Cu2ZnSiS4 (I-42m)

This crystal was derived from Cu2ZnGeTe4 (I-42m) by replacing Ge by Si, then replacing Te by S.

We optimised the atoms and lattice with plane-wave LDA in GPAW, keeping the symmetry. We then ran the hybrid PBEsol0 (VASP) and PBEsol+U (VASP; U = 4 eV on Cu d, U = 5 eV on Zn d) on the result. For comparison we relaxed it with the machine-learned potential MACE-MPA-0.

Computing times, on virtual CPUs of a shared server
Method | k-points | One run
LDA (GPAW) | 6×6×6 | 5.1 min on 2 CPUs
PBEsol+U (VASP) | 6×6×6 | not given
rSCAN (VASP) | 6×6×6 | not given
PBEsol0 (VASP) | 3×3×3 | not given
MACE-MPA-0 | n/a | under 1 s on 1 CPU
One run is the wall time to compute the 8-atom cell from scratch, at fixed geometry with those k-points, plus any analysis of its bands, orbitals and charges, which differs between methods.

The formation energy's elemental references include the S8 molecule.

Property | Method and value
Band gap (eV) | LDA gives 1.32, PBEsol0 gives 3.35, PBEsol+U gives 1.74
Formation energy (eV/atom) | LDA gives −0.680, MACE-MPA-0 gives −0.555
Volume per atom (Å³) | LDA gives 17.08, MACE-MPA-0 gives 18.46
Bulk modulus (GPa) | MACE-MPA-0 gives 78
Harmonic-mean electron mass (m_e) | LDA gives 0.211, PBEsol+U gives 0.232
Harmonic-mean hole mass (m_e) | LDA gives 0.47, PBEsol+U gives 0.49

In LDA the gap is direct; the valence edge is mainly Cu d and S p; the conduction edge is mainly S s and Zn s.

A sample of this composition has been made, with a cell that fits Pmn21 (Rosmus et al., 2011).

At 0 K, MACE-MPA-0 finds no imaginary vibration in a supercell of 64 atoms.

The crystal is tetragonal (I-42m). Its primitive cell in fractional coordinates:
a, b, c = 6.31, 6.31, 6.31 Å; α, β, γ = 131.84°, 131.84°, 70.48°
Cu 0.75 0.25 0.5
Cu 0.25 0.75 0.5
Zn 0 0 0
Si 0.5 0.5 0
S 0.3881 0.3881 0.527
S 0.6119 0.139 0
S 0.139 0.6119 0
S 0.861 0.861 0.473

Zn has 4 S at 2.31 Å; Si has 4 S at 2.15 Å; Cu has 4 S at 2.24 Å.